Relaxed structures: In2GaAs3

One point defect at a time was put into In2GaAs3: Ga vacancy; In vacancy (site 2 of 2). The perfect cell has 24 atoms. Its lattice was held, and the atoms relaxed.

A neutral Ga vacancy in In2GaAs3 (P3m1), 24-atom cell, relaxed in PBE (GPAW):
{"group": "P3m1", "cell": {"a": 8.545, "c": 10.482}, "sites": [["As", "1a", 0, 0, 0.3909], ["As", "1b", "1/3", "2/3", 0.9967], ["As", "1c", "2/3", "1/3", 0.654], ["As", "3d", 0.1619, 0.3238, 0.6446], ["As", "3d", 0.3286, 0.1643, 0.0023], ["As", "3d", 0.5013, 0.0026, 0.3437], ["Ga", "3d", 0.0068, 0.5034, 0.5846], ["In", "1b", "1/3", "2/3", 0.2544], ["In", "1c", "2/3", "1/3", 0.9127], ["In", "3d", 0.1659, 0.3319, 0.9002], ["In", "3d", 0.3154, 0.1577, 0.2607]]}

A neutral In vacancy (site 2 of 2) in In2GaAs3 (P3m1), 24-atom cell, relaxed in PBE (GPAW):
{"group": "P3m1", "cell": {"a": 8.545, "c": 10.482}, "sites": [["As", "1a", 0, 0, 0.0322], ["As", "1b", "1/3", "2/3", 0.6479], ["As", "1c", "2/3", "1/3", 0.3436], ["As", "3d", 0.1467, 0.2934, 0.3336], ["As", "3d", 0.3305, 0.1652, 0.6561], ["As", "3d", 0.5006, 0.0012, 0.0029], ["Ga", "1c", "2/3", "1/3", 0.5844], ["Ga", "3d", 0.1652, 0.3305, 0.5727], ["In", "1b", "1/3", "2/3", 0.9069], ["In", "3d", 0.0115, 0.5057, 0.2621], ["In", "3d", 0.3197, 0.1598, 0.9158]]}
